Trigonal MgInAsSe from first principles

MgInAsSe was built from CdInAsSe (R3m) by replacing Cd by Mg.

Our DFT code relaxed the cell in r2SCAN, with our DFT code's soft PAW datasets, plane waves to 500 eV, Gaussian smearing of 0.1 eV. That geometry also served for the hybrid HSE06 (VASP). A copy was also relaxed with PBEsol (our DFT code) and the machine-learned potential SevenNet-0.

Computing times, on virtual CPUs of a shared Intel Xeon server
Method | k-points | One run
r2SCAN (our DFT code) | 10×10×10 | 3.2 min on 1 CPU
PBEsol (our DFT code) | 10×10×10 | 1.9 min on 1 CPU
LAK (VASP) | 10×10×10 | not given
TASK (VASP) | 10×10×10 | not given
HSE06 (VASP) | 5×5×5 | not given
SevenNet-0 | n/a | under 1 s on 1 CPU
One run is the wall time to compute the 4-atom cell from scratch, at fixed geometry with those k-points, plus any analysis of its bands, orbitals and charges, which differs between methods.

The crystal is trigonal (R3m). Its primitive cell in POSCAR format:
MgInAsSe
1.0
4.2724 0 0
-2.1362 -3.7 0
0 2.4666 -6.9967
As Se Mg In
1 1 1 1
Direct
0.1226 0.2451 0.3677
0.625 0.25 0.875
0.9981 0.9962 0.9942
0.4969 0.9937 0.4906

Mg has 1 As at 2.61 and 3 Se at 2.60 Å; In has 3 As at 2.61 and 1 Se at 2.69 Å.

Band gap (eV): r2SCAN gives 1.03, HSE06 gives 1.32, PBEsol gives 0.53
Formation energy (eV/atom): r2SCAN gives −0.870, PBEsol gives −0.648, SevenNet-0 gives −0.693
Volume per atom (Å³): r2SCAN gives 27.65, PBEsol gives 27.42, SevenNet-0 gives 28.45
Bulk modulus (GPa): r2SCAN gives 53, PBEsol gives 51, SevenNet-0 gives 41
Harmonic-mean electron mass (m_e): r2SCAN gives 0.085
Harmonic-mean hole mass (m_e): r2SCAN gives 0.18
Shear modulus (GPa): r2SCAN gives 22, PBEsol gives 20, SevenNet-0 gives 18
Debye temperature from elasticity (K): r2SCAN gives 249, PBEsol gives 235, SevenNet-0 gives 223

In r2SCAN the gap is direct; the valence edge is mainly As p; the conduction edge is mainly In s and As s. TASK in the program VASP disagrees on the band gap, giving 1.67 eV. The cohesive energies that follow leave out zero-point motion and spin-orbit coupling. Auxiliary-field quantum Monte Carlo (AFQMC, in our DFT code with VASP) gives a cohesive energy of 3.29 ± 0.06 eV/atom at the r2SCAN geometry, while PBEsol gives 3.36, r2SCAN gives 3.25, Hartree-Fock gives 2.00 and the RPA on Hartree-Fock's orbitals gives 2.97.

At 0 K, PBEsol finds no imaginary vibration at the zone centre.